Orthorhombic TiMo5Co4Si6 from first principles

This crystal was built from Ti3Co2Si3 (Cmcm; itself made from Zr3Co2Si3 by substitution) by replacing 83.3% of the Ti by Mo in an ordered pattern.

How was it computed?
Structure relaxed by PBE in a DFT program. Relaxed separately: the machine-learned potential SevenNet-l3i5 and r2SCAN.

Computing times, on virtual CPUs of a shared Intel Xeon (Granite Rapids) server
Method | k-points | One run
PBE | 9×9×3 | 6.2 min on 1 CPU
r2SCAN | 9×9×3 | 3.5 min on 1 CPU
SevenNet-l3i5 | n/a | 1 s on 1 CPU
One run is the wall time to compute the 16-atom cell from scratch, at fixed geometry with those k-points, plus any analysis of its bands, orbitals and charges, which differs between methods.

The density of states is a broadened average over interpolated bands, and can be 20% or more from the value at the Fermi level itself. The properties listed below are for a state with no moment on Co.

What does the calculation predict?
Property | PBE | SevenNet-l3i5 | r2SCAN
Formation energy (eV/atom) | −0.476 | −0.526 | −0.435
Volume per atom (Å³) | 13.18 | 13.25 | 12.92
Bulk modulus (GPa) | n/a | 205 | n/a
Density of states within 0.4 eV of E_F (states/eV per atom) | 0.66 | n/a | 0.56

It has no band gap in PBE, and the states at the Fermi level are mainly Mo d and Co d.

What is known of its stability?
At 0 K, SevenNet-l3i5 finds no imaginary vibration in a supercell of 64 atoms. Its PBE energy of mixing from Ti3Co2Si3 and Mo3Co2Si3 in the Cmcm structure is −27 meV/atom.

Where are the atoms?
The crystal is orthorhombic (Amm2). Its primitive cell in extended XYZ format, in Å:
16
Lattice="1.7777 -4.8979 0 1.7777 4.8979 0 0 0 12.1108" pbc="T T T"
Si 1.778 -1.066 11.635
Si 1.778 1.089 0.497
Si 1.778 -1.066 6.531
Si 1.778 1.089 5.559
Si 1.778 1.501 9.083
Si 1.778 -1.556 3.028
Mo 1.778 -4.338 10.668
Mo 1.778 4.332 1.443
Mo 1.778 -4.338 7.498
Mo 1.778 4.332 4.613
Mo 1.778 1.326 3.028
Ti 1.778 -1.35 9.083
Co 1.778 -2.689 4.996
Co 1.778 2.712 7.122
Co 1.778 -2.689 1.06
Co 1.778 2.712 11.045